KGaF3 (P-1)

This crystal was built from RbGaF3 (P-1) by replacing Rb by K.

How was it computed?
Structure relaxed by r2SCAN in our DFT code. Also run on that structure: the hybrid HSE06 (our DFT code). Relaxed separately: PBEsol (our DFT code).

Computing times, on virtual CPUs of a shared AMD EPYC server
Method | k-points | One run
r2SCAN (our DFT code) | 6×5×5 | 61 s on 1 CPU
PBEsol (our DFT code) | 6×5×5 | 48 s on 1 CPU
SCAN (VASP) | 6×5×5 | not given
HSE06 (our DFT code) | 4×3×3 | 64 s on 1 CPU
DD-RSH-CAM (our DFT code) | 4×3×3 | 96 s on 1 CPU
HSE06+BSE (VASP) | 5×3×3 | not given
One run is the wall time to compute the 10-atom cell from scratch, at fixed geometry with those k-points, plus any analysis of its bands, orbitals and charges, which differs between methods. One run of DD-RSH-CAM (our DFT code) leaves out the run for its permittivity. The time of a method with +BSE in its name includes its semilocal bands and screening, but not the run whose gap it borrows.

What does the calculation predict?
Property | r2SCAN | HSE06 | PBEsol
Band gap (eV) | 5.33 | 6.19 | 4.74
Formation energy (eV/atom) | −2.800 | n/a | −2.579
Volume per atom (Å³) | 17.22 | n/a | 17.50
Mean static permittivity | 5.6 | n/a | 6.5
Bulk modulus (GPa) | n/a | n/a | 16

In r2SCAN the gap is indirect; the valence edge is mainly F p, Ga p and Ga s. The hybrid DD-RSH-CAM in our DFT code disagrees on the band gap, giving 9.10 eV. Excitons were added by the Bethe-Salpeter equation (HSE06+BSE, in VASP), on PBEsol bands moved rigidly to the gap of HSE06. In tests, such excitons' binding energies lay up to 35% above those of published calculations. The ions are held still. In a polar crystal their screening weakens the real binding, at times severalfold if it is well under 1 eV. The equation's k-mesh and limited bands can put its refractive index 5% off, or 10% near the absorption edge. HSE06's gap is often 1 to 3 eV too narrow in a wide-gap crystal, and about 1 eV in a thin film, which puts the excitons too low by as much, and an index up to 15% too high. In HSE06+BSE, the lowest direct exciton's binding energy is 1.86 eV, the lowest bright exciton's energy is 4.59 eV and the mean refractive index at 589 nm is 1.63. The binding energy counts from the smallest direct gap, and that exciton is bright.

What is known of its stability?
At 0 K, r2SCAN finds no imaginary vibration at the zone centre.

Where are the atoms?
The crystal is triclinic (P-1). Its primitive cell in JSON:
{"lattice_angstrom": [[4.4232, -0.2812, 0.0156], [-0.4742, 6.5624, 0.2137], [-0.7292, -2.4259, 5.8757]], "species": ["F", "F", "F", "F", "F", "F", "Ga", "Ga", "K", "K"], "fractional": [[0.0649, 0.0182, 0.7486], [0.9351, 0.9818, 0.2514], [0.2685, 0.3698, 0.6017], [0.7315, 0.6302, 0.3983], [0.3779, 0.7141, 0.0863], [0.6221, 0.2859, 0.9137], [0.3903, 0.1279, 0.6397], [0.6097, 0.8721, 0.3603], [0.1464, 0.3446, 0.1757], [0.8536, 0.6554, 0.8243]]}